Relaxed structures: MgVBr6

Biaxial strain was applied to MgVBr6 in the (0001) plane. Positive strain is tensile. The atoms and the rest of the lattice relaxed, so that the only stress is the imposed one.

MgVBr6 (R-3), -3% biaxial strain in the (0001) plane, spin-polarized, relaxed in r2SCAN (VASP):
{"group": "R-3", "cell": {"a": 6.272, "c": 17.841}, "sites": [["Br", "18f", 0.0063, 0.3476, 0.0864], ["Mg", "3a", 0, 0, 0], ["V", "3b", 0, 0, 0.5]]}

MgVBr6 (R-3), -3% biaxial strain in the (0001) plane, spin-polarized, relaxed in PBEsol (VASP):
{"group": "R-3", "cell": {"a": 6.19, "c": 17.591}, "sites": [["Br", "18f", 0.0025, 0.6528, 0.0866], ["Mg", "3a", 0, 0, 0], ["V", "3b", 0, 0, 0.5]]}

MgVBr6 (R-3), -1.5% biaxial strain in the (0001) plane, spin-polarized, relaxed in r2SCAN (VASP):
{"group": "R-3", "cell": {"a": 6.369, "c": 17.662}, "sites": [["Br", "18f", 0.0051, 0.6822, 0.4195], ["Mg", "3a", 0, 0, 0], ["V", "3b", 0, 0, 0.5]]}

MgVBr6 (R-3), -1.5% biaxial strain in the (0001) plane, spin-polarized, relaxed in PBEsol (VASP):
{"group": "R-3", "cell": {"a": 6.285, "c": 17.398}, "sites": [["Br", "18f", 0.0066, 0.3512, 0.0862], ["Mg", "3a", 0, 0, 0], ["V", "3b", 0, 0, 0.5]]}

MgVBr6 (R-3), +1.5% biaxial strain in the (0001) plane, spin-polarized, relaxed in r2SCAN (VASP):
{"group": "R-3", "cell": {"a": 6.563, "c": 17.343}, "sites": [["Br", "18f", 0.0027, 0.6871, 0.5812], ["Mg", "3a", 0, 0, 0], ["V", "3b", 0, 0, 0.5]]}

MgVBr6 (R-3), +1.5% biaxial strain in the (0001) plane, spin-polarized, relaxed in PBEsol (VASP):
{"group": "R-3", "cell": {"a": 6.477, "c": 17.068}, "sites": [["Br", "18f", 0.0036, 0.6869, 0.4187], ["Mg", "3a", 0, 0, 0], ["V", "3b", 0, 0, 0.5]]}

MgVBr6 (R-3), +3% biaxial strain in the (0001) plane, spin-polarized, relaxed in r2SCAN (VASP):
{"group": "R-3", "cell": {"a": 6.66, "c": 17.198}, "sites": [["Br", "18f", 0.0076, 0.6929, 0.5815], ["Mg", "3a", 0, 0, 0], ["V", "3b", 0, 0, 0.5]]}

MgVBr6 (R-3), +3% biaxial strain in the (0001) plane, spin-polarized, relaxed in PBEsol (VASP):
{"group": "R-3", "cell": {"a": 6.572, "c": 16.921}, "sites": [["Br", "18f", 0.0013, 0.6892, 0.5817], ["Mg", "3a", 0, 0, 0], ["V", "3b", 0, 0, 0.5]]}

MgVBr6 (R-3), +3% biaxial strain in the (0001) plane, other dimensions held, spin-polarized, relaxed in r2SCAN (VASP):
{"group": "R-3", "cell": {"a": 6.66, "c": 17.496}, "sites": [["Br", "18f", 0.01, 0.6947, 0.581], ["Mg", "3a", 0, 0, 0], ["V", "3b", 0, 0, 0.5]]}

MgVBr6 (R-3), +3% biaxial strain in the (0001) plane, other dimensions held, spin-polarized, relaxed in PBEsol (VASP):
{"group": "R-3", "cell": {"a": 6.572, "c": 17.226}, "sites": [["Br", "18f", 0.0038, 0.6911, 0.5811], ["Mg", "3a", 0, 0, 0], ["V", "3b", 0, 0, 0.5]]}
